Relaxed structures: CuCrSe2

One point defect at a time was put into CuCrSe2: Cr vacancy; Se vacancy (6-fold site). The perfect cell has 28 atoms. Its lattice was held, and the atoms relaxed.

CuCrSe2 (R3m), spin-polarized, relaxed in LDA (GPAW):
{"group": "R3m", "cell": {"a": 3.641, "c": 18.558}, "sites": [["Cr", "3a", 0, 0, 0.9998], ["Cu", "3a", 0, 0, 0.1418], ["Se", "3a", 0, 0, 0.2649], ["Se", "3a", 0, 0, 0.7455]]}

A neutral Cr vacancy in CuCrSe2 (R3m), 28-atom cell, spin-polarized, relaxed in LDA (GPAW):
{"group": "R3", "cell": {"a": 9.632, "c": 18.558}, "sites": [["Cr", "9b", 0.0526, 0.8098, 0.0959], ["Cr", "9b", 0.1391, 0.4207, 0.4282], ["Cu", "3a", 0, 0, 0.2953], ["Cu", "9b", 0.0392, 0.801, 0.9533], ["Cu", "9b", 0.1463, 0.4287, 0.2864], ["Se", "3a", 0, 0, 0.1657], ["Se", "3a", 0, 0, 0.6851], ["Se", "9b", 0.0474, 0.8101, 0.8293], ["Se", "9b", 0.0483, 0.807, 0.348], ["Se", "9b", 0.14, 0.4249, 0.1635], ["Se", "9b", 0.1401, 0.4303, 0.6826]]}

A neutral Se vacancy (6-fold site) in CuCrSe2 (R3m), 28-atom cell, spin-polarized, relaxed in LDA (GPAW):
{"group": "R3", "cell": {"a": 9.632, "c": 18.558}, "sites": [["Cr", "3a", 0, 0, 0.4266], ["Cr", "9b", 0.0519, 0.8097, 0.0943], ["Cr", "9b", 0.1371, 0.421, 0.4298], ["Cu", "3a", 0, 0, 0.2866], ["Cu", "9b", 0.0549, 0.8164, 0.9528], ["Cu", "9b", 0.1615, 0.032, 0.6291], ["Se", "3a", 0, 0, 0.1615], ["Se", "9b", 0.0474, 0.8107, 0.8281], ["Se", "9b", 0.0576, 0.8092, 0.3455], ["Se", "9b", 0.1391, 0.4165, 0.6798], ["Se", "9b", 0.1508, 0.4359, 0.1666]]}
